TaNbP2 (Cc)

TaNbP2 was derived from NbP (I41md) by replacing 50% of the Nb by Ta in an ordered pattern, then rearranging the Ta and Nb atoms into a pattern of space group Cc.

PBEsol: plane-wave DFT (Quantum ESPRESSO), gave the structure
PET-MAD-S 1.6+D3(BJ): machine-learned potential, relaxed for itself

Computing times, on virtual CPUs of a shared server
Method | k-points | One run
PBEsol (Quantum ESPRESSO) | 5×4×4 | 6.9 min on 16 CPUs
r2SCAN (Quantum ESPRESSO) | 5×4×4 | 11 min on 16 CPUs
HSEsol (VASP) | 3×2×2 | not given
PET-MAD-S 1.6+D3(BJ) | n/a | under 1 s on 1 CPU
One run is the wall time to compute the 16-atom cell from scratch, at fixed geometry with those k-points, plus any analysis of its bands, orbitals and charges, which differs between methods.

The formation energy's elemental references include orthorhombic P.

data_TaNbP2
_symmetry_space_group_name_H-M 'Cc'
_symmetry_Int_Tables_number 9
_cell_length_a 9.365
_cell_length_b 9.365
_cell_length_c 6.122
_cell_angle_alpha 90
_cell_angle_beta 112.46
_cell_angle_gamma 90
loop_
_atom_site_label
_atom_site_fract_x
_atom_site_fract_y
_atom_site_fract_z
P1 0.1463 0.6875 0.3342
P2 0.1468 0.1876 0.3351
P3 0.3965 0.0624 0.8344
P4 0.3965 0.4374 0.3349
Ta1 0.4383 0.1874 0.5006
Nb1 0.4376 0.6877 0.4996
Ta2 0.1878 0.5622 0.0003
Nb2 0.188 0.0626 0.9998

Ta has 6 P at 2.51 to 2.52 Å; Nb has 6 P at 2.51 to 2.52 Å.

Formation energy (eV/atom): PBEsol gives −1.070, PET-MAD-S 1.6+D3(BJ) gives −1.105
Volume per atom (Å³): PBEsol gives 15.51, PET-MAD-S 1.6+D3(BJ) gives 15.56
Bulk modulus (GPa): PET-MAD-S 1.6+D3(BJ) gives 172

It has no band gap in PBEsol.

At 0 K, PET-MAD-S 1.6+D3(BJ) finds no imaginary vibration at the zone centre.